Relaxed structures: CdZn6Te7

In CdZn6Te7, every Cd atom was replaced by Hg or Pb. Each began in the structure of CdZn6Te7, and the atoms and the lattice relaxed within its symmetry.

HgZn6Te7 (R3m), relaxed in r2SCAN (VASP):
{"group": "R3m", "cell": {"a": 4.366, "c": 75.029}, "sites": [["Hg", "3a", 0, 0, 0.6418], ["Te", "3a", 0, 0, 0.0375], ["Te", "3a", 0, 0, 0.1778], ["Te", "3a", 0, 0, 0.3243], ["Te", "3a", 0, 0, 0.4644], ["Te", "3a", 0, 0, 0.6044], ["Te", "3a", 0, 0, 0.751], ["Te", "3a", 0, 0, 0.8912], ["Zn", "3a", 0, 0, 0.0728], ["Zn", "3a", 0, 0, 0.213], ["Zn", "3a", 0, 0, 0.3595], ["Zn", "3a", 0, 0, 0.4997], ["Zn", "3a", 0, 0, 0.7863], ["Zn", "3a", 0, 0, 0.9265]]}

HgZn6Te7 (R3m), relaxed in PBEsol (VASP):
{"group": "R3m", "cell": {"a": 4.335, "c": 74.463}, "sites": [["Hg", "3a", 0, 0, 0.3581], ["Te", "3a", 0, 0, 0.1088], ["Te", "3a", 0, 0, 0.2491], ["Te", "3a", 0, 0, 0.3954], ["Te", "3a", 0, 0, 0.5357], ["Te", "3a", 0, 0, 0.6757], ["Te", "3a", 0, 0, 0.8223], ["Te", "3a", 0, 0, 0.9625], ["Zn", "3a", 0, 0, 0.0735], ["Zn", "3a", 0, 0, 0.2138], ["Zn", "3a", 0, 0, 0.5004], ["Zn", "3a", 0, 0, 0.6406], ["Zn", "3a", 0, 0, 0.787], ["Zn", "3a", 0, 0, 0.9272]]}

PbZn6Te7 (R3m), unstable to distortion according to a learned potential, relaxed in r2SCAN (VASP):
{"group": "R3m", "cell": {"a": 4.349, "c": 78.669}, "sites": [["Pb", "3a", 0, 0, 0.3581], ["Te", "3a", 0, 0, 0.1128], ["Te", "3a", 0, 0, 0.247], ["Te", "3a", 0, 0, 0.401], ["Te", "3a", 0, 0, 0.5356], ["Te", "3a", 0, 0, 0.6696], ["Te", "3a", 0, 0, 0.8242], ["Te", "3a", 0, 0, 0.9584], ["Zn", "3a", 0, 0, 0.0789], ["Zn", "3a", 0, 0, 0.2129], ["Zn", "3a", 0, 0, 0.5015], ["Zn", "3a", 0, 0, 0.6356], ["Zn", "3a", 0, 0, 0.7902], ["Zn", "3a", 0, 0, 0.9244]]}

PbZn6Te7 (R3m), held on the lattice of CdZn6Te7, relaxed in r2SCAN (VASP):
{"group": "R3m", "cell": {"a": 4.363, "c": 75.052}, "sites": [["Pb", "3a", 0, 0, 0.6415], ["Te", "3a", 0, 0, 0.0412], ["Te", "3a", 0, 0, 0.1756], ["Te", "3a", 0, 0, 0.3301], ["Te", "3a", 0, 0, 0.4641], ["Te", "3a", 0, 0, 0.5987], ["Te", "3a", 0, 0, 0.7527], ["Te", "3a", 0, 0, 0.887], ["Zn", "3a", 0, 0, 0.076], ["Zn", "3a", 0, 0, 0.2104], ["Zn", "3a", 0, 0, 0.3648], ["Zn", "3a", 0, 0, 0.4989], ["Zn", "3a", 0, 0, 0.7874], ["Zn", "3a", 0, 0, 0.9216]]}

PbZn6Te7 (R3m), held on the lattice of CdZn6Te7, relaxed in PBEsol (VASP):
{"group": "R3m", "cell": {"a": 4.33, "c": 74.486}, "sites": [["Pb", "3a", 0, 0, 0.6414], ["Te", "3a", 0, 0, 0.0411], ["Te", "3a", 0, 0, 0.1756], ["Te", "3a", 0, 0, 0.3301], ["Te", "3a", 0, 0, 0.4641], ["Te", "3a", 0, 0, 0.5988], ["Te", "3a", 0, 0, 0.7526], ["Te", "3a", 0, 0, 0.887], ["Zn", "3a", 0, 0, 0.0759], ["Zn", "3a", 0, 0, 0.2104], ["Zn", "3a", 0, 0, 0.3648], ["Zn", "3a", 0, 0, 0.4989], ["Zn", "3a", 0, 0, 0.7874], ["Zn", "3a", 0, 0, 0.9217]]}
